Relaxed structures: Ga4Se3S

In strained Ga4Se3S, one Ga atom in 16 (site 3 of 4) was replaced by Fe, Zn or Ge. All runs used one cell of 32 atoms, in which the atoms and the lattice normal to the strained plane relaxed.

Fe substituting for Ga (site 3 of 4) in Ga4Se3S (P3m1), under -2.4% of biaxial strain in the (0001) plane, 1 in 16, spin-polarized, relaxed in PBE+D3(BJ) (GPAW):
{"group": "P3m1", "cell": {"a": 7.279, "c": 15.863}, "sites": [["Fe", "1a", 0, 0, 0.5826], ["Ga", "1a", 0, 0, 0.4262], ["Ga", "1c", "2/3", "1/3", 0.0789], ["Ga", "1c", "2/3", "1/3", 0.9246], ["Ga", "3d", 0.1672, 0.3344, 0.079], ["Ga", "3d", 0.1673, 0.3347, 0.9249], ["Ga", "3d", 0.5003, 0.0006, 0.5706], ["Ga", "3d", 0.5021, 0.0042, 0.416], ["S", "1b", "1/3", "2/3", 0.3507], ["S", "3d", 0.3301, 0.165, 0.3491], ["Se", "1a", 0, 0, 0.1567], ["Se", "1a", 0, 0, 0.847], ["Se", "1b", "1/3", "2/3", 0.6494], ["Se", "3d", 0.334, 0.167, 0.6516], ["Se", "3d", 0.5001, 0.0002, 0.8456], ["Se", "3d", 0.5002, 0.0005, 0.1577]]}

Zn substituting for Ga (site 3 of 4) in Ga4Se3S (P3m1), under -2.4% of biaxial strain in the (0001) plane, 1 in 16, spin-polarized, relaxed in PBE+D3(BJ) (GPAW):
{"group": "P3m1", "cell": {"a": 7.279, "c": 15.618}, "sites": [["Ga", "1a", 0, 0, 0.4222], ["Ga", "1c", "2/3", "1/3", 0.0793], ["Ga", "1c", "2/3", "1/3", 0.9225], ["Ga", "3d", 0.167, 0.3339, 0.0794], ["Ga", "3d", 0.1671, 0.3342, 0.9227], ["Ga", "3d", 0.5021, 0.0043, 0.4182], ["Ga", "3d", 0.5036, 0.0072, 0.5756], ["S", "1b", "1/3", "2/3", 0.3515], ["S", "3d", 0.3326, 0.1663, 0.3479], ["Se", "1a", 0, 0, 0.1584], ["Se", "1a", 0, 0, 0.8437], ["Se", "1b", "1/3", "2/3", 0.6495], ["Se", "3d", 0.3314, 0.1657, 0.6533], ["Se", "3d", 0.5001, 0.0001, 0.8429], ["Se", "3d", 0.5001, 0.0003, 0.159], ["Zn", "1a", 0, 0, 0.5757]]}

Ge substituting for Ga (site 3 of 4) in Ga4Se3S (P3m1), under -2.4% of biaxial strain in the (0001) plane, 1 in 16, spin-polarized, relaxed in PBE+D3(BJ) (GPAW):
{"group": "P3m1", "cell": {"a": 7.279, "c": 16.047}, "sites": [["Ga", "1a", 0, 0, 0.4161], ["Ga", "1c", "2/3", "1/3", 0.0784], ["Ga", "1c", "2/3", "1/3", 0.9258], ["Ga", "3d", 0.1669, 0.3339, 0.926], ["Ga", "3d", 0.167, 0.3339, 0.0783], ["Ga", "3d", 0.5, 0.0001, 0.5707], ["Ga", "3d", 0.5012, 0.0025, 0.4178], ["Ge", "1a", 0, 0, 0.5782], ["S", "1b", "1/3", "2/3", 0.3521], ["S", "3d", 0.3371, 0.1686, 0.3486], ["Se", "1a", 0, 0, 0.1558], ["Se", "1a", 0, 0, 0.848], ["Se", "1b", "1/3", "2/3", 0.6487], ["Se", "3d", 0.0001, 0.5001, 0.8476], ["Se", "3d", 0.3453, 0.1726, 0.6536], ["Se", "3d", 0.5001, 0.0001, 0.1563]]}
